Relaxed structures: BaCa3Se4

Hydrostatic pressure was applied to BaCa3Se4. The atoms and the lattice relaxed at each pressure.

BaCa3Se4 (P4/mmm), relaxed in LDA (GPAW):
{"group": "P4/mmm", "cell": {"a": 4.278, "c": 11.953}, "sites": [["Ba", "1a", 0, 0, 0], ["Ca", "1b", 0, 0, 0.5], ["Ca", "2h", 0.5, 0.5, 0.2585], ["Se", "1c", 0.5, 0.5, 0], ["Se", "1d", 0.5, 0.5, 0.5], ["Se", "2g", 0, 0, 0.2626]]}

BaCa3Se4 (P4/mmm), relaxed in SG4 (VASP):
{"group": "P4/mmm", "cell": {"a": 4.319, "c": 12.082}, "sites": [["Ba", "1a", 0, 0, 0], ["Ca", "1b", 0, 0, 0.5], ["Ca", "2h", 0.5, 0.5, 0.2583], ["Se", "1c", 0.5, 0.5, 0], ["Se", "1d", 0.5, 0.5, 0.5], ["Se", "2g", 0, 0, 0.2619]]}

BaCa3Se4 (P4/mmm), relaxed in AM05 (SIESTA):
{"group": "P4/mmm", "cell": {"a": 4.347, "c": 12.153}, "sites": [["Ba", "1a", 0, 0, 0], ["Ca", "1b", 0, 0, 0.5], ["Ca", "2h", 0.5, 0.5, 0.2591], ["Se", "1c", 0.5, 0.5, 0], ["Se", "1d", 0.5, 0.5, 0.5], ["Se", "2g", 0, 0, 0.2626]]}

BaCa3Se4 (P4/mmm), at 2 GPa, relaxed in r2SCAN (our DFT code):
{"group": "P4/mmm", "cell": {"a": 4.314, "c": 12.07}, "sites": [["Ba", "1a", 0, 0, 0], ["Ca", "1b", 0, 0, 0.5], ["Ca", "2h", 0.5, 0.5, 0.2583], ["Se", "1c", 0.5, 0.5, 0], ["Se", "1d", 0.5, 0.5, 0.5], ["Se", "2g", 0, 0, 0.2623]]}

BaCa3Se4 (P4/mmm), at 2 GPa, relaxed in PBEsol (our DFT code):
{"group": "P4/mmm", "cell": {"a": 4.263, "c": 11.923}, "sites": [["Ba", "1a", 0, 0, 0], ["Ca", "1b", 0, 0, 0.5], ["Ca", "2h", 0.5, 0.5, 0.2577], ["Se", "1c", 0.5, 0.5, 0], ["Se", "1d", 0.5, 0.5, 0.5], ["Se", "2g", 0, 0, 0.2618]]}

BaCa3Se4 (P4/mmm), at 2 GPa, relaxed in LDA (GPAW):
{"group": "P4/mmm", "cell": {"a": 4.227, "c": 11.813}, "sites": [["Ba", "1a", 0, 0, 0], ["Ca", "1b", 0, 0, 0.5], ["Ca", "2h", 0.5, 0.5, 0.2577], ["Se", "1c", 0.5, 0.5, 0], ["Se", "1d", 0.5, 0.5, 0.5], ["Se", "2g", 0, 0, 0.2623]]}

BaCa3Se4 (P4/mmm), at 2 GPa, relaxed in SG4 (VASP):
{"group": "P4/mmm", "cell": {"a": 4.263, "c": 11.927}, "sites": [["Ba", "1a", 0, 0, 0], ["Ca", "1b", 0, 0, 0.5], ["Ca", "2h", 0.5, 0.5, 0.2574], ["Se", "1c", 0.5, 0.5, 0], ["Se", "1d", 0.5, 0.5, 0.5], ["Se", "2g", 0, 0, 0.2615]]}

BaCa3Se4 (P4/mmm), at 2 GPa, relaxed in AM05 (SIESTA):
{"group": "P4/mmm", "cell": {"a": 4.288, "c": 11.994}, "sites": [["Ba", "1a", 0, 0, 0], ["Ca", "1b", 0, 0, 0.5], ["Ca", "2h", 0.5, 0.5, 0.2582], ["Se", "1c", 0.5, 0.5, 0], ["Se", "1d", 0.5, 0.5, 0.5], ["Se", "2g", 0, 0, 0.2622]]}

BaCa3Se4 (P4/mmm), at 4 GPa, relaxed in r2SCAN (our DFT code):
{"group": "P4/mmm", "cell": {"a": 4.265, "c": 11.936}, "sites": [["Ba", "1a", 0, 0, 0], ["Ca", "1b", 0, 0, 0.5], ["Ca", "2h", 0.5, 0.5, 0.2576], ["Se", "1c", 0.5, 0.5, 0], ["Se", "1d", 0.5, 0.5, 0.5], ["Se", "2g", 0, 0, 0.2621]]}

BaCa3Se4 (P4/mmm), at 4 GPa, relaxed in PBEsol (our DFT code):
{"group": "P4/mmm", "cell": {"a": 4.215, "c": 11.793}, "sites": [["Ba", "1a", 0, 0, 0], ["Ca", "1b", 0, 0, 0.5], ["Ca", "2h", 0.5, 0.5, 0.2571], ["Se", "1c", 0.5, 0.5, 0], ["Se", "1d", 0.5, 0.5, 0.5], ["Se", "2g", 0, 0, 0.2616]]}

BaCa3Se4 (P4/mmm), at 4 GPa, relaxed in LDA (GPAW):
{"group": "P4/mmm", "cell": {"a": 4.183, "c": 11.694}, "sites": [["Ba", "1a", 0, 0, 0], ["Ca", "1b", 0, 0, 0.5], ["Ca", "2h", 0.5, 0.5, 0.2571], ["Se", "1c", 0.5, 0.5, 0], ["Se", "1d", 0.5, 0.5, 0.5], ["Se", "2g", 0, 0, 0.2621]]}

BaCa3Se4 (P4/mmm), at 4 GPa, relaxed in SG4 (VASP):
{"group": "P4/mmm", "cell": {"a": 4.215, "c": 11.797}, "sites": [["Ba", "1a", 0, 0, 0], ["Ca", "1b", 0, 0, 0.5], ["Ca", "2h", 0.5, 0.5, 0.2569], ["Se", "1c", 0.5, 0.5, 0], ["Se", "1d", 0.5, 0.5, 0.5], ["Se", "2g", 0, 0, 0.2613]]}

BaCa3Se4 (P4/mmm), at 4 GPa, relaxed in AM05 (SIESTA):
{"group": "P4/mmm", "cell": {"a": 4.239, "c": 11.859}, "sites": [["Ba", "1a", 0, 0, 0], ["Ca", "1b", 0, 0, 0.5], ["Ca", "2h", 0.5, 0.5, 0.2575], ["Se", "1c", 0.5, 0.5, 0], ["Se", "1d", 0.5, 0.5, 0.5], ["Se", "2g", 0, 0, 0.2619]]}

BaCa3Se4 (P4/mmm), at 6 GPa, relaxed in r2SCAN (our DFT code):
{"group": "P4/mmm", "cell": {"a": 4.222, "c": 11.82}, "sites": [["Ba", "1a", 0, 0, 0], ["Ca", "1b", 0, 0, 0.5], ["Ca", "2h", 0.5, 0.5, 0.257], ["Se", "1c", 0.5, 0.5, 0], ["Se", "1d", 0.5, 0.5, 0.5], ["Se", "2g", 0, 0, 0.2619]]}

BaCa3Se4 (P4/mmm), at 6 GPa, relaxed in PBEsol (our DFT code):
{"group": "P4/mmm", "cell": {"a": 4.174, "c": 11.679}, "sites": [["Ba", "1a", 0, 0, 0], ["Ca", "1b", 0, 0, 0.5], ["Ca", "2h", 0.5, 0.5, 0.2566], ["Se", "1c", 0.5, 0.5, 0], ["Se", "1d", 0.5, 0.5, 0.5], ["Se", "2g", 0, 0, 0.2615]]}

BaCa3Se4 (P4/mmm), at 6 GPa, relaxed in LDA (GPAW):
{"group": "P4/mmm", "cell": {"a": 4.144, "c": 11.589}, "sites": [["Ba", "1a", 0, 0, 0], ["Ca", "1b", 0, 0, 0.5], ["Ca", "2h", 0.5, 0.5, 0.2567], ["Se", "1c", 0.5, 0.5, 0], ["Se", "1d", 0.5, 0.5, 0.5], ["Se", "2g", 0, 0, 0.262]]}

BaCa3Se4 (P4/mmm), at 6 GPa, relaxed in SG4 (VASP):
{"group": "P4/mmm", "cell": {"a": 4.173, "c": 11.683}, "sites": [["Ba", "1a", 0, 0, 0], ["Ca", "1b", 0, 0, 0.5], ["Ca", "2h", 0.5, 0.5, 0.2564], ["Se", "1c", 0.5, 0.5, 0], ["Se", "1d", 0.5, 0.5, 0.5], ["Se", "2g", 0, 0, 0.2612]]}

BaCa3Se4 (P4/mmm), at 6 GPa, relaxed in AM05 (SIESTA):
{"group": "P4/mmm", "cell": {"a": 4.197, "c": 11.742}, "sites": [["Ba", "1a", 0, 0, 0], ["Ca", "1b", 0, 0, 0.5], ["Ca", "2h", 0.5, 0.5, 0.2569], ["Se", "1c", 0.5, 0.5, 0], ["Se", "1d", 0.5, 0.5, 0.5], ["Se", "2g", 0, 0, 0.2617]]}

BaCa3Se4 (P4/mmm), at 8 GPa, relaxed in r2SCAN (our DFT code):
{"group": "P4/mmm", "cell": {"a": 4.184, "c": 11.716}, "sites": [["Ba", "1a", 0, 0, 0], ["Ca", "1b", 0, 0, 0.5], ["Ca", "2h", 0.5, 0.5, 0.2566], ["Se", "1c", 0.5, 0.5, 0], ["Se", "1d", 0.5, 0.5, 0.5], ["Se", "2g", 0, 0, 0.2617]]}

BaCa3Se4 (P4/mmm), at 8 GPa, relaxed in PBEsol (our DFT code):
{"group": "P4/mmm", "cell": {"a": 4.137, "c": 11.578}, "sites": [["Ba", "1a", 0, 0, 0], ["Ca", "1b", 0, 0, 0.5], ["Ca", "2h", 0.5, 0.5, 0.2563], ["Se", "1c", 0.5, 0.5, 0], ["Se", "1d", 0.5, 0.5, 0.5], ["Se", "2g", 0, 0, 0.2614]]}

BaCa3Se4 (P4/mmm), at 8 GPa, relaxed in SG4 (VASP):
{"group": "P4/mmm", "cell": {"a": 4.136, "c": 11.581}, "sites": [["Ba", "1a", 0, 0, 0], ["Ca", "1b", 0, 0, 0.5], ["Ca", "2h", 0.5, 0.5, 0.256], ["Se", "1c", 0.5, 0.5, 0], ["Se", "1d", 0.5, 0.5, 0.5], ["Se", "2g", 0, 0, 0.2611]]}

BaCa3Se4 (P4/mmm), at 8 GPa, relaxed in AM05 (SIESTA):
{"group": "P4/mmm", "cell": {"a": 4.159, "c": 11.64}, "sites": [["Ba", "1a", 0, 0, 0], ["Ca", "1b", 0, 0, 0.5], ["Ca", "2h", 0.5, 0.5, 0.2566], ["Se", "1c", 0.5, 0.5, 0], ["Se", "1d", 0.5, 0.5, 0.5], ["Se", "2g", 0, 0, 0.2616]]}
